Relaxed structures: Ba3HfTiSnO9

In Ba3HfTiSnO9, every Ti atom was replaced by Zr or Pb. Each began in the structure of Ba3HfTiSnO9, and the atoms and the lattice relaxed within its symmetry.

Ba3HfTiSnO9 (P3m1), relaxed in BLYP (SIESTA):
{"group": "P3m1", "cell": {"a": 5.931, "c": 7.271}, "sites": [["Ba", "1a", 0, 0, 0.999], ["Ba", "1b", "1/3", "2/3", 0.3282], ["Ba", "1c", "2/3", "1/3", 0.672], ["Hf", "1a", 0, 0, 0.5049], ["O", "3d", 0.0107, 0.5053, 0.9929], ["O", "3d", 0.171, 0.3421, 0.6722], ["O", "3d", 0.3309, 0.1655, 0.336], ["Sn", "1c", "2/3", "1/3", 0.1632], ["Ti", "1b", "1/3", "2/3", 0.8292]]}

Ba3HfZrSnO9 (P3m1), relaxed in PBEsol (our DFT code):
{"group": "P3m1", "cell": {"a": 5.871, "c": 7.19}, "sites": [["Ba", "1a", 0, 0, 0.0006], ["Ba", "1b", "1/3", "2/3", 0.3324], ["Ba", "1c", "2/3", "1/3", 0.6666], ["Hf", "1a", 0, 0, 0.4983], ["O", "3d", 0.1661, 0.3322, 0.666], ["O", "3d", 0.334, 0.167, 0.3332], ["O", "3d", 0.5008, 0.0016, 0.001], ["Sn", "1c", "2/3", "1/3", 0.1674], ["Zr", "1b", "1/3", "2/3", 0.8343]]}

Ba3HfZrSnO9 (P3m1), relaxed in BLYP (SIESTA):
{"group": "P3m1", "cell": {"a": 6.031, "c": 7.389}, "sites": [["Ba", "1a", 0, 0, 0.0032], ["Ba", "1b", "1/3", "2/3", 0.3299], ["Ba", "1c", "2/3", "1/3", 0.6665], ["Hf", "1a", 0, 0, 0.5009], ["O", "3d", 0.0011, 0.5005, 0.9993], ["O", "3d", 0.1658, 0.3315, 0.6657], ["O", "3d", 0.3309, 0.1655, 0.3353], ["Sn", "1c", "2/3", "1/3", 0.1676], ["Zr", "1b", "1/3", "2/3", 0.8313]]}

Ba3HfSnPbO9 (P3m1), relaxed in PBEsol (our DFT code):
{"group": "P3m1", "cell": {"a": 5.913, "c": 7.247}, "sites": [["Ba", "1a", 0, 0, 0.9985], ["Ba", "1b", "1/3", "2/3", 0.3292], ["Ba", "1c", "2/3", "1/3", 0.6717], ["Hf", "1a", 0, 0, 0.4946], ["O", "3d", 0.1627, 0.3254, 0.6612], ["O", "3d", 0.3336, 0.1668, 0.3332], ["O", "3d", 0.504, 0.008, 0.0057], ["Pb", "1b", "1/3", "2/3", 0.8324], ["Sn", "1c", "2/3", "1/3", 0.1734]]}

Ba3HfSnPbO9 (P3m1), relaxed in BLYP (SIESTA):
{"group": "P3m1", "cell": {"a": 6.108, "c": 7.49}, "sites": [["Ba", "1a", 0, 0, 0.9996], ["Ba", "1b", "1/3", "2/3", 0.3264], ["Ba", "1c", "2/3", "1/3", 0.6752], ["Hf", "1a", 0, 0, 0.4948], ["O", "3d", 0.1607, 0.3214, 0.6582], ["O", "3d", 0.33, 0.165, 0.3349], ["O", "3d", 0.5045, 0.009, 0.0062], ["Pb", "1b", "1/3", "2/3", 0.8293], ["Sn", "1c", "2/3", "1/3", 0.1771]]}

Ba3HfSnPbO9 (P3m1), held on the lattice of Ba3HfTiSnO9, relaxed in r2SCAN (our DFT code):
{"group": "P3m1", "cell": {"a": 5.796, "c": 7.103}, "sites": [["Ba", "1a", 0, 0, 0.9981], ["Ba", "1b", "1/3", "2/3", 0.3311], ["Ba", "1c", "2/3", "1/3", 0.6701], ["Hf", "1a", 0, 0, 0.4943], ["O", "3d", 0.1634, 0.3268, 0.6622], ["O", "3d", 0.335, 0.1675, 0.3326], ["O", "3d", 0.5039, 0.0078, 0.0055], ["Pb", "1b", "1/3", "2/3", 0.8338], ["Sn", "1c", "2/3", "1/3", 0.172]]}

Ba3HfSnPbO9 (P3m1), held on the lattice of Ba3HfTiSnO9, relaxed in PBEsol (our DFT code):
{"group": "P3m1", "cell": {"a": 5.77, "c": 7.071}, "sites": [["Ba", "1a", 0, 0, 0.998], ["Ba", "1b", "1/3", "2/3", 0.3308], ["Ba", "1c", "2/3", "1/3", 0.6704], ["Hf", "1a", 0, 0, 0.4942], ["O", "3d", 0.1631, 0.3263, 0.662], ["O", "3d", 0.3344, 0.1672, 0.333], ["O", "3d", 0.5038, 0.0076, 0.0054], ["Pb", "1b", "1/3", "2/3", 0.8333], ["Sn", "1c", "2/3", "1/3", 0.1724]]}

Ba3HfSnPbO9 (P3m1), held on the lattice of Ba3HfTiSnO9, relaxed in BLYP (SIESTA):
{"group": "P3m1", "cell": {"a": 5.931, "c": 7.271}, "sites": [["Ba", "1a", 0, 0, 0.9985], ["Ba", "1b", "1/3", "2/3", 0.3285], ["Ba", "1c", "2/3", "1/3", 0.6728], ["Hf", "1a", 0, 0, 0.4942], ["O", "3d", 0.1617, 0.3233, 0.6596], ["O", "3d", 0.3317, 0.1658, 0.3345], ["O", "3d", 0.5041, 0.0081, 0.0058], ["Pb", "1b", "1/3", "2/3", 0.8306], ["Sn", "1c", "2/3", "1/3", 0.1754]]}
